Relaxed structures: HfZr2O6

Hydrostatic pressure was applied to HfZr2O6. The atoms and the lattice relaxed at each pressure.

HfZr2O6 (P-3m1), unstable to distortion according to a learned potential, relaxed in PBEsol (SIESTA):
{"group": "P-3m1", "cell": {"a": 3.58, "c": 8.764}, "sites": [["Hf", "1b", 0, 0, 0.5], ["O", "2c", 0, 0, 0.2523], ["O", "2d", "1/3", "2/3", 0.0838], ["O", "2d", "1/3", "2/3", 0.5815], ["Zr", "2d", "1/3", "2/3", 0.8322]]}

HfZr2O6 (P-3m1), at 2 GPa, relaxed in PBE (Quantum ESPRESSO):
{"group": "P-3m1", "cell": {"a": 3.602, "c": 8.825}, "sites": [["Hf", "1b", 0, 0, 0.5], ["O", "2c", 0, 0, 0.2515], ["O", "2d", "1/3", "2/3", 0.0836], ["O", "2d", "1/3", "2/3", 0.5822], ["Zr", "2d", "1/3", "2/3", 0.8326]]}

HfZr2O6 (P-3m1), at 2 GPa, relaxed in PBEsol (SIESTA):
{"group": "P-3m1", "cell": {"a": 3.571, "c": 8.742}, "sites": [["Hf", "1b", 0, 0, 0.5], ["O", "2c", 0, 0, 0.2523], ["O", "2d", "1/3", "2/3", 0.0838], ["O", "2d", "1/3", "2/3", 0.5815], ["Zr", "2d", "1/3", "2/3", 0.8322]]}

HfZr2O6 (P-3m1), at 4 GPa, relaxed in PBE (Quantum ESPRESSO):
{"group": "P-3m1", "cell": {"a": 3.592, "c": 8.802}, "sites": [["Hf", "1b", 0, 0, 0.5], ["O", "2c", 0, 0, 0.2514], ["O", "2d", "1/3", "2/3", 0.0836], ["O", "2d", "1/3", "2/3", 0.5822], ["Zr", "2d", "1/3", "2/3", 0.8327]]}

HfZr2O6 (P-3m1), at 4 GPa, relaxed in PBEsol (SIESTA):
{"group": "P-3m1", "cell": {"a": 3.562, "c": 8.722}, "sites": [["Hf", "1b", 0, 0, 0.5], ["O", "2c", 0, 0, 0.2522], ["O", "2d", "1/3", "2/3", 0.0838], ["O", "2d", "1/3", "2/3", 0.5815], ["Zr", "2d", "1/3", "2/3", 0.8322]]}

HfZr2O6 (P-3m1), at 8 GPa, relaxed in PBE (Quantum ESPRESSO):
{"group": "P-3m1", "cell": {"a": 3.574, "c": 8.758}, "sites": [["Hf", "1b", 0, 0, 0.5], ["O", "2c", 0, 0, 0.2514], ["O", "2d", "1/3", "2/3", 0.0836], ["O", "2d", "1/3", "2/3", 0.5822], ["Zr", "2d", "1/3", "2/3", 0.8327]]}

HfZr2O6 (P-3m1), at 8 GPa, relaxed in PBEsol (SIESTA):
{"group": "P-3m1", "cell": {"a": 3.544, "c": 8.684}, "sites": [["Hf", "1b", 0, 0, 0.5], ["O", "2c", 0, 0, 0.2522], ["O", "2d", "1/3", "2/3", 0.0837], ["O", "2d", "1/3", "2/3", 0.5815], ["Zr", "2d", "1/3", "2/3", 0.8322]]}
